Relaxed structures from a DFT study of B on Al's site in AlN (P63mc); neutral

They can include metastable forms, forms that only their symmetry keeps from distorting, and reference structures, such as a clean host or a free molecule. Many lattices were held, and may come from another functional.

A supercell with the defect (35 Al, 1 B and 36 N atoms), relaxed in r2SCAN:
72
Lattice="9.3154 0 0 4.6577 8.0673 0 0 0 9.952" pbc="T T T"
Al 3.067 1.807 0.012
Al 6.249 1.807 0.012
Al 7.77 4.441 0.012
Al 10.861 4.441 0.012
Al 4.658 4.482 0.013
Al 6.179 7.198 0.012
Al 9.316 7.171 0.016
Al 12.452 7.198 0.012
B 9.316 1.793 0.05
N 9.313 1.791 1.701
N 3.105 1.795 1.904
N 6.206 1.795 1.904
N 4.655 4.48 1.915
N 7.756 4.48 1.904
N 10.87 4.48 1.904
N 6.205 7.165 1.904
N 9.313 7.169 1.914
N 12.421 7.165 1.904
Al 1.537 0.905 2.435
Al 7.778 0.905 2.434
Al 9.315 3.567 2.435
Al 4.658 0.899 2.497
Al 3.105 3.585 2.503
Al 6.21 3.585 2.503
Al 4.658 6.274 2.503
Al 7.76 6.273 2.497
Al 10.87 6.273 2.497
N 1.543 0.905 4.35
N 7.777 0.905 4.35
N 9.318 3.574 4.35
N 4.66 0.902 4.402
N 3.105 3.586 4.404
N 6.215 3.586 4.404
N 4.66 6.279 4.404
N 7.763 6.275 4.402
N 10.873 6.275 4.402
Al 3.093 1.787 4.984
Al 6.223 1.787 4.984
Al 9.316 1.793 4.967
Al 4.658 4.482 4.988
Al 7.774 4.474 4.984
Al 10.857 4.474 4.984
Al 6.209 7.185 4.984
Al 9.316 7.171 4.987
Al 12.422 7.185 4.984
N 9.313 1.791 6.847
N 3.087 1.781 6.898
N 6.224 1.781 6.898
N 4.655 4.48 6.884
N 7.777 4.471 6.898
N 10.849 4.471 6.898
N 6.208 7.187 6.898
N 9.313 7.169 6.885
N 12.418 7.187 6.898
Al 1.514 0.918 7.513
Al 4.658 0.895 7.476
Al 7.801 0.918 7.513
Al 9.315 3.541 7.513
Al 3.103 3.584 7.473
Al 6.212 3.584 7.473
Al 4.658 6.277 7.473
Al 7.764 6.275 7.476
Al 10.867 6.275 7.476
N 4.66 0.903 9.378
N 1.388 0.995 9.442
N 7.932 0.995 9.442
N 9.318 3.395 9.442
N 3.112 3.59 9.368
N 6.209 3.59 9.368
N 4.66 6.272 9.368
N 7.761 6.274 9.378
N 10.875 6.274 9.378

A supercell with the defect (95 Al, 1 B and 96 N atoms), relaxed in r2SCAN:
192
Lattice="12.4205 0 0 6.2102 10.7565 0 0 0 14.928" pbc="T T T"
Al 3.052 1.807 0.013
Al 6.21 1.792 0.007
Al 9.368 1.807 0.013
B 12.42 1.792 0.045
Al 10.882 4.429 0.013
Al 13.959 4.429 0.013
Al 4.657 4.481 0.01
Al 7.764 4.481 0.01
Al 6.21 7.172 0.01
Al 9.316 7.171 0.007
Al 12.421 7.164 0.012
Al 15.525 7.171 0.007
Al 7.724 9.899 0.013
Al 10.862 9.864 0.012
Al 13.979 9.864 0.012
Al 17.117 9.899 0.013
N 12.42 1.792 1.703
N 3.103 1.796 1.904
N 6.21 1.791 1.905
N 9.316 1.796 1.904
N 4.658 4.482 1.908
N 7.761 4.482 1.908
N 10.865 4.478 1.904
N 13.975 4.478 1.904
N 6.21 7.169 1.908
N 9.316 7.171 1.905
N 12.42 7.171 1.908
N 15.524 7.171 1.905
N 7.758 9.859 1.904
N 10.867 9.86 1.908
N 13.973 9.86 1.908
N 17.082 9.859 1.904
Al 1.534 0.907 2.437
Al 10.887 0.907 2.437
Al 12.42 3.564 2.437
Al 4.655 0.897 2.492
Al 7.766 0.897 2.492
Al 3.107 3.587 2.495
Al 6.21 3.585 2.497
Al 9.313 3.587 2.495
Al 4.657 6.275 2.497
Al 7.763 6.275 2.497
Al 10.869 6.272 2.492
Al 13.972 6.272 2.492
Al 6.21 8.961 2.495
Al 9.313 8.966 2.492
Al 12.421 8.964 2.498
Al 15.528 8.966 2.492
N 1.539 0.905 4.353
N 4.657 0.897 4.392
N 7.765 0.897 4.392
N 10.883 0.905 4.353
N 3.107 3.587 4.391
N 6.211 3.586 4.397
N 9.314 3.587 4.391
N 12.421 3.569 4.353
N 4.658 6.275 4.397
N 7.764 6.275 4.397
N 10.869 6.274 4.392
N 13.973 6.274 4.392
N 6.211 8.962 4.391
N 9.315 8.965 4.392
N 12.421 8.964 4.397
N 15.527 8.965 4.392
Al 3.098 1.792 4.967
Al 6.21 1.792 4.984
Al 9.323 1.792 4.967
Al 12.42 1.793 4.978
Al 4.657 4.481 4.986
Al 7.763 4.481 4.986
Al 10.873 4.476 4.967
Al 13.968 4.476 4.967
Al 6.21 7.172 4.986
Al 9.316 7.172 4.984
Al 12.42 7.17 4.984
Al 15.525 7.172 4.984
Al 7.76 9.867 4.967
Al 10.867 9.861 4.984
Al 13.974 9.861 4.984
Al 17.081 9.867 4.967
N 3.101 1.791 6.871
N 6.21 1.791 6.885
N 9.318 1.791 6.871
N 12.42 1.792 6.875
N 4.655 4.48 6.887
N 7.764 4.48 6.887
N 10.87 4.479 6.871
N 13.97 4.479 6.871
N 6.21 7.172 6.887
N 9.316 7.171 6.885
N 12.42 7.169 6.885
N 15.524 7.171 6.885
N 7.762 9.863 6.871
N 10.866 9.86 6.885
N 13.974 9.86 6.885
N 17.078 9.863 6.871
Al 1.553 0.896 7.468
Al 4.654 0.898 7.473
Al 7.766 0.898 7.473
Al 10.867 0.896 7.468
Al 3.1 3.583 7.471
Al 6.21 3.584 7.475
Al 9.32 3.583 7.471
Al 12.42 3.587 7.468
Al 4.657 6.275 7.474
Al 7.764 6.275 7.474
Al 10.868 6.271 7.473
Al 13.973 6.271 7.473
Al 6.21 8.969 7.471
Al 9.312 8.966 7.473
Al 12.421 8.964 7.473
Al 15.529 8.966 7.473
N 1.554 0.896 9.364
N 4.654 0.9 9.377
N 7.767 0.9 9.377
N 10.868 0.896 9.364
N 3.1 3.583 9.377
N 6.211 3.585 9.375
N 9.321 3.583 9.377
N 12.421 3.587 9.364
N 4.657 6.275 9.375
N 7.764 6.275 9.374
N 10.868 6.27 9.376
N 13.974 6.27 9.376
N 6.211 8.97 9.377
N 9.311 8.966 9.376
N 12.421 8.964 9.374
N 15.531 8.966 9.377
Al 12.42 1.793 9.946
Al 3.097 1.789 9.973
Al 6.21 1.792 9.965
Al 9.324 1.789 9.973
Al 4.656 4.481 9.961
Al 7.765 4.481 9.961
Al 10.875 4.476 9.973
Al 13.966 4.476 9.973
Al 6.21 7.173 9.961
Al 9.316 7.171 9.965
Al 12.42 7.17 9.963
Al 15.525 7.171 9.965
Al 7.762 9.869 9.973
Al 10.867 9.861 9.963
Al 13.974 9.861 9.963
Al 17.079 9.869 9.973
N 12.42 1.792 11.826
N 3.087 1.786 11.881
N 6.21 1.789 11.868
N 9.333 1.786 11.881
N 4.655 4.48 11.86
N 7.765 4.48 11.86
N 10.882 4.469 11.881
N 13.958 4.469 11.881
N 6.21 7.173 11.86
N 9.318 7.172 11.868
N 12.42 7.17 11.862
N 15.522 7.172 11.868
N 7.759 9.878 11.881
N 10.867 9.86 11.863
N 13.973 9.86 11.863
N 17.081 9.878 11.881
Al 1.511 0.92 12.488
Al 4.649 0.896 12.455
Al 7.771 0.896 12.455
Al 10.909 0.92 12.489
Al 12.421 3.538 12.488
Al 3.104 3.585 12.455
Al 6.21 3.585 12.45
Al 9.317 3.585 12.455
Al 4.658 6.275 12.45
Al 7.763 6.275 12.45
Al 10.873 6.267 12.455
Al 13.969 6.267 12.455
Al 6.21 8.965 12.455
Al 9.311 8.971 12.455
Al 12.421 8.964 12.45
Al 15.53 8.971 12.455
N 3.108 3.587 14.348
N 6.211 3.586 14.347
N 9.313 3.588 14.348
N 4.658 6.275 14.348
N 7.764 6.275 14.347
N 6.211 8.961 14.348
N 4.628 0.902 14.354
N 7.794 0.902 14.354
N 1.378 0.998 14.418
N 11.043 0.998 14.418
N 12.421 3.383 14.417
N 10.879 6.246 14.354
N 13.963 6.246 14.354
N 9.296 8.988 14.354
N 12.421 8.964 14.351
N 15.546 8.988 14.354

A supercell with the defect (35 Al, 1 B and 36 N atoms), relaxed in HSE06 with r2SCAN's correction to the forces for the k-mesh:
72
Lattice="9.3133 0 0 4.6567 8.0656 0 0 0 9.9491" pbc="T T T"
Al 3.064 1.807 0.012
Al 6.25 1.807 0.012
B 9.314 1.793 0.047
Al 7.769 4.439 0.012
Al 10.858 4.439 0.012
Al 4.657 4.481 0.013
Al 6.176 7.197 0.012
Al 9.314 7.17 0.017
Al 12.451 7.197 0.012
N 9.311 1.79 1.694
N 3.104 1.794 1.903
N 6.204 1.794 1.903
N 4.654 4.479 1.915
N 7.754 4.478 1.904
N 10.868 4.478 1.904
N 6.204 7.163 1.903
N 9.311 7.167 1.914
N 12.418 7.163 1.903
Al 1.535 0.906 2.431
Al 7.778 0.906 2.431
Al 9.313 3.565 2.431
Al 4.656 0.899 2.496
Al 3.104 3.584 2.502
Al 6.209 3.584 2.502
Al 4.657 6.273 2.502
Al 7.759 6.272 2.496
Al 10.868 6.272 2.496
N 1.543 0.905 4.347
N 7.776 0.905 4.347
N 9.316 3.573 4.347
N 4.659 0.902 4.401
N 3.104 3.585 4.403
N 6.214 3.585 4.403
N 4.659 6.278 4.403
N 7.761 6.274 4.401
N 10.871 6.274 4.401
Al 3.092 1.787 4.982
Al 6.222 1.787 4.982
Al 9.314 1.793 4.965
Al 4.657 4.481 4.986
Al 7.773 4.473 4.982
Al 10.854 4.473 4.982
Al 6.208 7.184 4.982
Al 9.314 7.17 4.985
Al 12.419 7.184 4.982
N 9.311 1.79 6.844
N 3.086 1.78 6.898
N 6.223 1.78 6.897
N 4.654 4.479 6.882
N 7.776 4.469 6.898
N 10.846 4.469 6.897
N 6.207 7.186 6.897
N 9.311 7.167 6.884
N 12.415 7.186 6.897
Al 1.512 0.919 7.512
Al 4.656 0.895 7.474
Al 7.8 0.919 7.512
Al 9.313 3.539 7.512
Al 3.102 3.583 7.471
Al 6.211 3.583 7.471
Al 4.656 6.275 7.471
Al 7.762 6.274 7.474
Al 10.864 6.274 7.474
N 4.659 0.903 9.376
N 1.381 0.999 9.441
N 7.937 0.998 9.441
N 9.316 3.386 9.441
N 3.111 3.589 9.365
N 6.207 3.589 9.365
N 4.659 6.271 9.365
N 7.759 6.273 9.376
N 10.872 6.273 9.376

A supercell with the defect (35 Al, 1 B and 36 N atoms), relaxed in PBEsol with r2SCAN's correction to the forces for the k-mesh:
72
Lattice="9.3391 0 0 4.6695 8.0879 0 0 0 9.9644" pbc="T T T"
Al 3.072 1.812 0.01
Al 6.267 1.811 0.01
B 9.339 1.798 0.048
Al 4.67 4.494 0.013
Al 7.792 4.451 0.01
Al 10.887 4.451 0.01
Al 6.194 7.218 0.01
Al 9.339 7.19 0.016
Al 12.485 7.218 0.01
N 9.336 1.795 1.692
N 3.112 1.799 1.907
N 6.221 1.799 1.907
N 4.667 4.491 1.919
N 7.775 4.491 1.907
N 10.897 4.491 1.907
N 6.221 7.183 1.907
N 9.336 7.187 1.919
N 12.452 7.183 1.907
Al 1.538 0.909 2.433
Al 7.8 0.909 2.433
Al 9.339 3.573 2.434
Al 4.669 0.901 2.499
Al 3.112 3.594 2.505
Al 6.226 3.594 2.505
Al 4.669 6.291 2.505
Al 7.78 6.289 2.499
Al 10.898 6.289 2.499
N 1.547 0.908 4.353
N 4.672 0.905 4.409
N 7.798 0.908 4.353
N 3.113 3.595 4.412
N 6.232 3.595 4.412
N 9.342 3.583 4.353
N 4.672 6.296 4.411
N 7.782 6.291 4.409
N 10.901 6.291 4.409
Al 3.1 1.791 4.989
Al 6.24 1.791 4.989
Al 9.339 1.798 4.973
Al 4.67 4.494 4.992
Al 7.795 4.485 4.989
Al 10.884 4.485 4.989
Al 6.225 7.204 4.989
Al 9.339 7.19 4.992
Al 12.454 7.204 4.989
N 3.093 1.784 6.909
N 6.24 1.784 6.909
N 9.336 1.795 6.855
N 4.667 4.491 6.893
N 7.798 4.481 6.909
N 10.875 4.481 6.909
N 6.224 7.207 6.909
N 9.336 7.187 6.895
N 12.448 7.207 6.909
Al 1.516 0.921 7.526
Al 4.669 0.897 7.484
Al 7.822 0.921 7.526
Al 9.339 3.548 7.526
Al 3.111 3.593 7.481
Al 6.228 3.593 7.481
Al 4.669 6.293 7.481
Al 7.784 6.291 7.484
Al 10.894 6.291 7.484
N 4.672 0.906 9.391
N 3.12 3.6 9.38
N 6.225 3.6 9.38
N 4.673 6.288 9.38
N 7.781 6.29 9.392
N 10.903 6.29 9.392
N 1.38 1.005 9.459
N 7.964 1.004 9.459
N 9.342 3.389 9.459
